Relaxed structures: RbKZnGe

One point defect at a time was put into RbKZnGe: Zn vacancy; Ge vacancy (site 1 of 2); K interstitial. The perfect cell has 32 atoms. Its lattice was held, and the atoms relaxed.

RbKZnGe (Amm2), relaxed in r2SCAN:
{"group": "Amm2", "cell": {"a": 6.236, "b": 10.722, "c": 7.871}, "sites": [["Ge", "2a", 0, 0, 0.5887], ["Ge", "2b", 0.5, 0, 0.1261], ["K", "4e", 0.5, 0.1671, 0.7064], ["Rb", "4d", 0, 0.1676, 0.9977], ["Zn", "4c", 0.2492, 0, 0.3571]]}

RbKZnGe (Amm2), relaxed in r2SCAN+rVV10:
{"group": "Amm2", "cell": {"a": 6.162, "b": 10.622, "c": 7.825}, "sites": [["Ge", "2a", 0, 0, 0.5909], ["Ge", "2b", 0.5, 0, 0.1233], ["K", "4e", 0.5, 0.1673, 0.7079], ["Rb", "4d", 0, 0.1679, 0.9968], ["Zn", "4c", 0.2492, 0, 0.3569]]}

A neutral Zn vacancy in RbKZnGe (Amm2), 32-atom cell, spin-polarized, relaxed in r2SCAN:
31
Lattice="-6.236 0 7.8715 -6.236 0 -7.8715 0 -10.7218 0" pbc="T T T"
Ge -5.999 0 -4.378
Rb -6.131 -7.178 -3.82
Rb -6.131 -3.543 -3.82
Zn -7.737 0 -2.723
Ge -4.086 0 -2.362
K -3.132 -7.153 -1.675
K -3.132 -3.569 -1.675
K -9.308 -7.139 -1.546
K -9.308 -3.583 -1.546
Ge -9.293 0 -0.877
Ge -6.139 -5.361 -0.632
Rb -6.187 -8.94 0.047
Rb -6.187 -1.782 0.047
Zn -10.951 -5.361 1.125
Zn -7.742 -5.361 1.139
Zn -4.59 -5.361 1.196
Zn -1.547 -5.361 1.181
K -9.419 -8.929 2.313
K -9.419 -1.793 2.313
K -3.041 -8.839 2.601
K -3.041 -1.883 2.601
Ge -9.353 -5.361 2.906
Ge -3.057 -5.361 3.052
Ge -6.073 0 3.326
Rb -6.259 -7.161 3.948
Rb -6.259 -3.561 3.948
Zn -8.06 0 4.699
Zn -4.568 0 5.155
Ge -6.281 -5.361 7.176
Rb -6.22 -8.914 7.849
Rb -6.22 -1.808 7.849

A neutral Zn vacancy in RbKZnGe (Amm2), 32-atom cell, spin-polarized, relaxed in PBEsol:
31
Lattice="-6.1566 0 7.8202 -6.1566 0 -7.8202 0 -10.6155 0" pbc="T T T"
Ge -5.935 0 -4.422
Rb -6.057 -7.118 -3.804
Rb -6.057 -3.498 -3.804
Zn -7.621 0 -2.712
Ge -4.132 0 -2.381
K -3.092 -7.095 -1.652
K -3.092 -3.52 -1.652
K -9.183 -7.078 -1.541
K -9.183 -3.537 -1.541
Ge -9.149 0 -0.84
Ge -6.076 -5.308 -0.665
Rb -12.279 -8.811 -0.026
Rb -12.279 -1.805 -0.026
Rb -6.11 -8.83 0.074
Rb -6.11 -1.785 0.074
Zn -10.798 -5.308 1.128
Zn -7.647 -5.308 1.141
Zn -4.542 -5.308 1.18
Zn -1.521 -5.308 1.169
K -9.289 -8.822 2.296
K -9.289 -1.793 2.296
K -2.992 -8.749 2.577
K -2.992 -1.867 2.577
Ge -9.228 -5.308 2.938
Ge -3.022 -5.308 3.05
Ge -6.011 0 3.307
Rb -6.171 -7.098 3.926
Rb -6.171 -3.518 3.926
Zn -7.995 0 4.692
Zn -4.494 0 5.131
Ge -6.184 -5.308 7.102

A neutral Zn vacancy in RbKZnGe (Amm2), 32-atom cell, spin-polarized, relaxed in r2SCAN+rVV10:
31
Lattice="-6.1617 0 7.8247 -6.1617 0 -7.8247 0 -10.6216 0" pbc="T T T"
Ge -5.94 0 -4.388
Rb -6.058 -7.116 -3.787
Rb -6.058 -3.506 -3.787
Zn -7.646 0 -2.708
Ge -4.067 0 -2.354
K -3.094 -7.089 -1.671
K -3.094 -3.533 -1.671
K -9.197 -7.075 -1.545
K -9.197 -3.547 -1.545
Ge -9.178 0 -0.849
Ge -6.072 -5.311 -0.643
Rb -6.113 -8.85 0.068
Rb -6.113 -1.771 0.068
Zn -10.818 -5.311 1.128
Zn -7.652 -5.311 1.142
Zn -4.535 -5.311 1.189
Zn -1.524 -5.311 1.176
K -9.303 -8.839 2.288
K -9.303 -1.783 2.288
K -2.992 -8.76 2.565
K -2.992 -1.862 2.565
Ge -9.24 -5.311 2.921
Ge -3.018 -5.311 3.052
Ge -5.998 0 3.292
Rb -6.178 -7.095 3.933
Rb -6.178 -3.527 3.933
Zn -7.966 0 4.677
Zn -4.507 0 5.126
Ge -6.199 -5.311 7.118
Rb -6.159 -8.835 7.801
Rb -6.159 -1.786 7.801

A neutral Ge vacancy (site 1 of 2) in RbKZnGe (Amm2), 32-atom cell, spin-polarized, relaxed in r2SCAN:
{"group": "Amm2", "cell": {"a": 10.722, "b": 12.472, "c": 15.743}, "sites": [["Ge", "2a", 0, 0, 0.7043], ["Ge", "2b", 0.5, 0, 0.4561], ["Ge", "2b", 0.5, 0, 0.9568], ["Ge", "4d", 0, 0.2448, 0.4311], ["Ge", "4e", 0.5, 0.2498, 0.189], ["K", "8f", 0.1701, 0.2383, 0.6466], ["K", "8f", 0.334, 0.2481, 0.3972], ["Rb", "4c", 0.1683, 0, 0.5034], ["Rb", "4c", 0.1689, 0, 0.9963], ["Rb", "4c", 0.3242, 0, 0.2518], ["Rb", "4c", 0.3336, 0, 0.7542], ["Zn", "4d", 0, 0.1005, 0.3244], ["Zn", "4d", 0, 0.126, 0.8189], ["Zn", "4e", 0.5, 0.1245, 0.5727], ["Zn", "4e", 0.5, 0.1246, 0.0731]]}

A neutral Ge vacancy (site 1 of 2) in RbKZnGe (Amm2), 32-atom cell, spin-polarized, relaxed in PBEsol:
{"group": "Amm2", "cell": {"a": 10.615, "b": 12.313, "c": 15.64}, "sites": [["Ge", "2a", 0, 0, 0.702], ["Ge", "2b", 0.5, 0, 0.4542], ["Ge", "2b", 0.5, 0, 0.9544], ["Ge", "4d", 0, 0.2446, 0.4336], ["Ge", "4e", 0.5, 0.2495, 0.1908], ["K", "8f", 0.1707, 0.2404, 0.6467], ["K", "8f", 0.3329, 0.2482, 0.3974], ["Rb", "4c", 0.1695, 0, 0.5034], ["Rb", "4c", 0.1701, 0, 0.9956], ["Rb", "4c", 0.3247, 0, 0.2519], ["Rb", "4c", 0.3324, 0, 0.7536], ["Zn", "4d", 0, 0.1012, 0.3244], ["Zn", "4d", 0, 0.1265, 0.8186], ["Zn", "4e", 0.5, 0.1243, 0.0729], ["Zn", "4e", 0.5, 0.1245, 0.5727]]}

A neutral Ge vacancy (site 1 of 2) in RbKZnGe (Amm2), 32-atom cell, spin-polarized, relaxed in r2SCAN+rVV10:
{"group": "Amm2", "cell": {"a": 10.622, "b": 12.323, "c": 15.649}, "sites": [["Ge", "2a", 0, 0, 0.7023], ["Ge", "2b", 0.5, 0, 0.455], ["Ge", "2b", 0.5, 0, 0.9557], ["Ge", "4d", 0, 0.2453, 0.4322], ["Ge", "4e", 0.5, 0.2497, 0.1903], ["K", "8f", 0.1701, 0.2394, 0.6456], ["K", "8f", 0.3339, 0.2485, 0.3965], ["Rb", "4c", 0.1688, 0, 0.504], ["Rb", "4c", 0.1688, 0, 0.9972], ["Rb", "4c", 0.3238, 0, 0.2526], ["Rb", "4c", 0.333, 0, 0.7545], ["Zn", "4d", 0, 0.1004, 0.3249], ["Zn", "4d", 0, 0.1256, 0.8185], ["Zn", "4e", 0.5, 0.1243, 0.0733], ["Zn", "4e", 0.5, 0.1244, 0.5728]]}

A neutral K interstitial in RbKZnGe (Amm2), 32-atom cell, spin-polarized, relaxed in r2SCAN:
33
Lattice="-6.236 0 7.8715 -6.236 0 -7.8715 0 -10.7218 0" pbc="T T T"
Ge -5.986 -10.605 -4.753
Rb -6.338 -7.066 -4.013
Rb -6.226 -3.499 -3.867
K -3.118 -8.613 -3.704
Zn -7.614 -0.026 -2.99
Zn -4.756 -0.308 -2.721
K -9.354 -7.06 -1.921
K -9.354 -3.601 -1.696
K -3.118 -3.491 -1.629
Ge -9.354 -0.129 -1.341
K -3.118 -6.821 -1.081
Ge -3.118 -0.139 -0.929
Ge -6.371 -5.467 -0.701
Rb -6.102 -9.05 -0.125
Rb -0.134 -9.05 -0.125
Rb -12.353 -1.909 0.086
Rb -6.355 -1.909 0.086
Zn -4.831 -5.263 1.126
Zn -1.405 -5.263 1.126
K -9.354 -8.726 1.163
Zn -10.816 -5.368 1.163
Zn -7.892 -5.368 1.163
K -3.118 -9.075 2.34
K -3.118 -1.832 2.287
K -9.354 -1.745 2.287
Ge -3.118 -5.337 2.818
Ge -6.486 -10.605 3.118
Ge -9.354 -5.329 3.075
Rb -6.134 -7.066 3.858
Rb -6.246 -3.499 4.005
Zn -4.858 -0.026 4.881
Zn -7.716 -0.308 5.151
Ge -6.101 -5.467 7.17

A neutral K interstitial in RbKZnGe (Amm2), 32-atom cell, spin-polarized, relaxed in PBEsol:
33
Lattice="-6.1566 0 7.8202 -6.1566 0 -7.8202 0 -10.6155 0" pbc="T T T"
Ge -5.935 -10.49 -4.733
Rb -6.255 -6.992 -4.003
Rb -6.144 -3.455 -3.846
K -3.078 -8.52 -3.642
Zn -7.553 -0.027 -2.961
Zn -4.693 -0.325 -2.714
K -9.235 -7.012 -1.914
K -9.235 -3.569 -1.683
K -3.078 -3.463 -1.625
Ge -9.235 -0.142 -1.257
K -3.078 -6.751 -1.032
Ge -3.078 -0.152 -0.904
Ge -6.286 -5.425 -0.739
Rb -6.028 -8.964 -0.147
Rb -0.129 -8.964 -0.147
Rb -12.205 -1.914 0.082
Rb -6.265 -1.914 0.082
Zn -10.69 -5.303 1.149
Zn -7.78 -5.303 1.149
Zn -4.789 -5.198 1.128
Zn -1.368 -5.198 1.128
K -9.235 -8.589 1.176
K -3.078 -8.965 2.312
K -3.078 -1.833 2.265
K -9.235 -1.717 2.264
Ge -3.078 -5.278 2.828
Ge -6.378 -10.49 3.087
Ge -9.235 -5.267 3.07
Rb -6.058 -6.992 3.817
Rb -6.169 -3.455 3.974
Zn -4.76 -0.027 4.859
Zn -7.62 -0.325 5.106
Ge -6.027 -5.425 7.082

A neutral K interstitial in RbKZnGe (Amm2), 32-atom cell, spin-polarized, relaxed in r2SCAN+rVV10:
33
Lattice="-6.1617 0 7.8247 -6.1617 0 -7.8247 0 -10.6216 0" pbc="T T T"
Ge -5.913 -10.492 -4.746
Rb -6.264 -6.993 -3.981
Rb -6.158 -3.456 -3.835
K -3.081 -8.513 -3.679
Zn -7.522 -0.023 -2.974
Zn -4.699 -0.309 -2.711
K -9.243 -7.022 -1.907
K -9.243 -3.584 -1.699
K -3.081 -3.474 -1.622
Ge -9.243 -0.143 -1.315
K -3.081 -6.776 -1.073
Ge -3.081 -0.14 -0.91
Ge -6.296 -5.424 -0.715
Rb -6.037 -8.97 -0.124
Rb -0.124 -8.97 -0.124
Rb -12.209 -1.897 0.089
Rb -6.277 -1.897 0.089
Zn -4.778 -5.211 1.123
Zn -1.384 -5.211 1.123
K -9.243 -8.648 1.173
Zn -10.687 -5.315 1.157
Zn -7.798 -5.315 1.157
K -9.243 -1.736 2.249
K -3.081 -8.98 2.317
K -3.081 -1.804 2.27
Ge -3.081 -5.277 2.822
Ge -6.411 -10.492 3.079
Ge -9.243 -5.26 3.076
Rb -6.06 -6.993 3.844
Rb -6.165 -3.456 3.989
Zn -4.802 -0.023 4.851
Zn -7.625 -0.309 5.114
Ge -6.027 -5.424 7.11
